Computed properties of Ti5Cu3Co2 (P3m1)

Ti5Cu3Co2 was modelled from Ti5Cu3Al2 (P3m1; itself made from Ti by substitution) by replacing Al by Co.

Method
r2SCAN: meta-GGA DFT (our DFT code), gave the structure
HSE06: hybrid DFT (our DFT code), at the r2SCAN geometry

Computing times, on virtual CPUs of a shared AMD EPYC server
Method | k-points | One run
r2SCAN (our DFT code) | 13×13×2 | 1.9 min on 2 CPUs
r2SCAN (VASP) | 13×13×2 | not given
r2SCAN (our DFT code, second run) | 13×13×2 | 3.7 min on 1 CPU
HSE06 (our DFT code) | 12×12×2 | 3 min on 16 CPUs
One run is the wall time to compute the 10-atom cell from scratch, at fixed geometry with those k-points, plus any analysis of its bands, orbitals and charges, which differs between methods.

A machine-learned potential finds that this structure, once disturbed, distorts and gains at least 228 meV per atom. r2SCAN tends to overstate a metal's moments. HSE06 tends to make a metal's bands too wide and its moments too large, so a GGA is often nearer to measurement. The density of states is a broadened average over interpolated bands, and can be 20% or more from the value at the Fermi level itself. Bulk Ti5Cu3Co2 was computed with parallel spins. At its relaxed geometry under PBEsol, the lower of two antiparallel starts ends within 15 meV per magnetic atom, so the true order is left open. That test may not hold for r2SCAN, which finds much larger moments.

Structure
The crystal is trigonal (P3m1). Its primitive cell in JSON:
{"lattice_angstrom": [[2.7811, 0.0, 0.0], [-1.3906, 2.4085, 0.0], [0.0, 0.0, 21.3208]], "species": ["Co", "Co", "Ti", "Ti", "Ti", "Ti", "Ti", "Cu", "Cu", "Cu"], "fractional": [[0.3333, 0.6667, 0.0508], [0.3333, 0.6667, 0.654], [0.3333, 0.6667, 0.2436], [0.3333, 0.6667, 0.4499], [0.6667, 0.3333, 0.5618], [0.3333, 0.6667, 0.8476], [0.6667, 0.3333, 0.9584], [0.6667, 0.3333, 0.1425], [0.6667, 0.3333, 0.3458], [0.6667, 0.3333, 0.7457]]}

Properties
Property | r2SCAN | HSE06
Formation energy (eV/atom) | 0.150 | n/a
Spin moment per atom (μB) | 0.32 | 0.39
Volume per atom (Å³) | 14.28 | n/a
Density of states at E_F (states/eV per atom) | 0.80 | 0.44

It has no band gap in r2SCAN. It has none in HSE06 either. PBEsol in our DFT code disagrees on the density of states at E_F, giving 1.12 states/eV per atom.

Stability
At 0 K, the machine-learned potential PET-OMat-S finds no imaginary vibration in a supercell of 40 atoms. In r2SCAN it is unstable against its elements.